Relaxed structures: Co2PdAl3

Films of Co2PdAl3 with (110) faces were cut to different thicknesses. Each has the bulk's composition, and bare surfaces. Indices refer to the conventional cell of the ordered crystal (P4/mmm). The in-plane lattice was held at the bulk's, and all atoms relaxed.

Co2PdAl3 (P4/mmm), relaxed in r2SCAN+rVV10:
{"group": "P4/mmm", "cell": {"a": 2.8, "c": 9.323}, "sites": [["Al", "1d", 0.5, 0.5, 0.5], ["Al", "2h", 0.5, 0.5, 0.1897], ["Co", "2g", 0, 0, 0.3445], ["Pd", "1a", 0, 0, 0]]}

The (110) surface of Co2PdAl3 (P4/mmm), 4.0 Å film, spin-polarized, relaxed in r2SCAN:
12
Lattice="9.3456 0 0 0 3.9687 0 0 0 14.9827" pbc="T T F"
Pd 0 1.984 6.413
Al 1.68 0 6.524
Al 7.665 0 6.524
Co 3.159 1.984 6.46
Co 6.186 1.984 6.46
Al 4.673 0 6.551
Al 4.673 1.984 8.432
Co 3.159 0 8.522
Co 6.186 0 8.522
Al 1.68 1.984 8.459
Al 7.665 1.984 8.459
Pd 0 0 8.57

The (110) surface of Co2PdAl3 (P4/mmm), 4.0 Å film, spin-polarized, relaxed in PBEsol:
12
Lattice="9.327 0 0 0 3.9642 0 0 0 14.9827" pbc="T T F"
Pd 0 1.982 6.44
Al 1.692 0 6.499
Al 4.663 0 6.495
Al 7.635 0 6.499
Co 3.178 1.982 6.526
Co 6.149 1.982 6.526
Pd 0 0 8.542
Co 3.178 0 8.457
Co 6.149 0 8.457
Al 1.692 1.982 8.484
Al 4.663 1.982 8.488
Al 7.635 1.982 8.484

The (110) surface of Co2PdAl3 (P4/mmm), 4.0 Å film, spin-polarized, relaxed in r2SCAN+rVV10:
12
Lattice="9.323 0 0 0 3.9601 0 0 0 14.9827" pbc="T T F"
Pd 0 1.98 6.417
Al 1.676 0 6.518
Al 4.661 0 6.548
Al 7.647 0 6.518
Co 3.151 1.98 6.463
Co 6.172 1.98 6.463
Al 4.661 1.98 8.435
Co 3.151 0 8.52
Co 6.172 0 8.52
Al 1.676 1.98 8.464
Al 7.647 1.98 8.464
Pd 0 0 8.565

The (110) surface of Co2PdAl3 (P4/mmm), 5.9 Å film, spin-polarized, relaxed in r2SCAN:
18
Lattice="9.3456 0 0 0 3.9687 0 0 0 16.9654" pbc="T T F"
Al 1.745 0 6.426
Al 7.6 0 6.426
Al 4.673 0 6.481
Pd 0 1.984 6.47
Co 3.191 1.984 6.523
Co 6.154 1.984 6.523
Pd 0 0 8.483
Co 3.169 0 8.483
Co 6.177 0 8.483
Al 1.752 1.984 8.483
Al 4.673 1.984 8.483
Al 7.593 1.984 8.483
Co 3.191 1.984 10.443
Co 6.154 1.984 10.443
Al 1.745 0 10.539
Al 4.673 0 10.484
Al 7.6 0 10.539
Pd 0 1.984 10.496

The (110) surface of Co2PdAl3 (P4/mmm), 5.9 Å film, spin-polarized, relaxed in PBEsol:
18
Lattice="9.327 0 0 0 3.9642 0 0 0 16.9654" pbc="T T F"
Al 1.763 0 6.426
Al 4.663 0 6.435
Al 7.564 0 6.426
Pd 0 1.982 6.499
Co 3.199 1.982 6.581
Co 6.127 1.982 6.581
Pd 0 0 8.483
Co 3.181 0 8.483
Co 6.146 0 8.483
Al 1.729 1.982 8.483
Al 4.663 1.982 8.483
Al 7.598 1.982 8.483
Co 3.199 1.982 10.384
Co 6.127 1.982 10.384
Al 1.763 0 10.539
Al 4.663 0 10.53
Al 7.564 0 10.539
Pd 0 1.982 10.467

The (110) surface of Co2PdAl3 (P4/mmm), 5.9 Å film, spin-polarized, relaxed in r2SCAN+rVV10:
18
Lattice="9.323 0 0 0 3.9601 0 0 0 16.9654" pbc="T T F"
Al 1.739 0 6.423
Al 7.584 0 6.423
Al 4.661 0 6.479
Pd 0 1.98 6.475
Co 3.183 1.98 6.527
Co 6.14 1.98 6.527
Pd 0 0 8.483
Co 3.16 0 8.483
Co 6.163 0 8.483
Al 1.746 1.98 8.483
Al 4.661 1.98 8.483
Al 7.577 1.98 8.483
Co 3.183 1.98 10.439
Co 6.14 1.98 10.439
Al 1.739 0 10.542
Al 4.661 0 10.486
Al 7.584 0 10.542
Pd 0 1.98 10.49

The (110) surface of Co2PdAl3 (P4/mmm), 7.9 Å film, spin-polarized, relaxed in r2SCAN:
24
Lattice="9.3456 0 0 0 3.9687 0 0 0 18.9481" pbc="T T F"
Al 1.743 0 6.402
Al 7.603 0 6.402
Pd 0 1.984 6.446
Al 4.673 0 6.49
Co 3.2 1.984 6.505
Co 6.146 1.984 6.505
Al 1.755 1.984 8.424
Al 7.591 1.984 8.424
Pd 0 0 8.489
Co 3.168 0 8.507
Co 6.177 0 8.507
Al 4.673 1.984 8.465
Co 3.168 1.984 10.441
Co 6.177 1.984 10.441
Al 1.755 0 10.524
Al 4.673 0 10.483
Al 7.591 0 10.524
Pd 0 1.984 10.459
Co 3.2 0 12.443
Co 6.146 0 12.443
Pd 0 0 12.503
Al 1.743 1.984 12.546
Al 4.673 1.984 12.458
Al 7.603 1.984 12.546

The (110) surface of Co2PdAl3 (P4/mmm), 7.9 Å film, spin-polarized, relaxed in PBEsol:
24
Lattice="9.327 0 0 0 3.9642 0 0 0 18.9481" pbc="T T F"
Al 1.767 0 6.406
Al 4.663 0 6.446
Al 7.56 0 6.406
Pd 0 1.982 6.48
Co 3.209 1.982 6.566
Co 6.118 1.982 6.566
Al 1.743 1.982 8.444
Al 7.584 1.982 8.444
Pd 0 0 8.491
Co 3.177 0 8.516
Co 6.15 0 8.516
Al 4.663 1.982 8.482
Co 3.177 1.982 10.433
Co 6.15 1.982 10.433
Al 1.743 0 10.504
Al 4.663 0 10.466
Al 7.584 0 10.504
Pd 0 1.982 10.457
Co 3.209 0 12.382
Co 6.118 0 12.382
Pd 0 0 12.468
Al 1.767 1.982 12.542
Al 4.663 1.982 12.502
Al 7.56 1.982 12.542

The (110) surface of Co2PdAl3 (P4/mmm), 7.9 Å film, spin-polarized, relaxed in r2SCAN+rVV10:
24
Lattice="9.323 0 0 0 3.9601 0 0 0 18.9481" pbc="T T F"
Al 1.736 0 6.401
Al 7.587 0 6.401
Al 4.661 0 6.49
Pd 0 1.98 6.454
Co 3.191 1.98 6.51
Co 6.132 1.98 6.51
Al 1.749 1.98 8.427
Al 7.574 1.98 8.427
Pd 0 0 8.492
Co 3.16 0 8.508
Co 6.163 0 8.508
Al 4.661 1.98 8.467
Co 3.16 1.98 10.44
Co 6.163 1.98 10.44
Al 1.749 0 10.521
Al 4.661 0 10.481
Al 7.574 0 10.521
Pd 0 1.98 10.456
Co 3.191 0 12.438
Co 6.132 0 12.438
Pd 0 0 12.494
Al 1.736 1.98 12.547
Al 4.661 1.98 12.459
Al 7.587 1.98 12.547
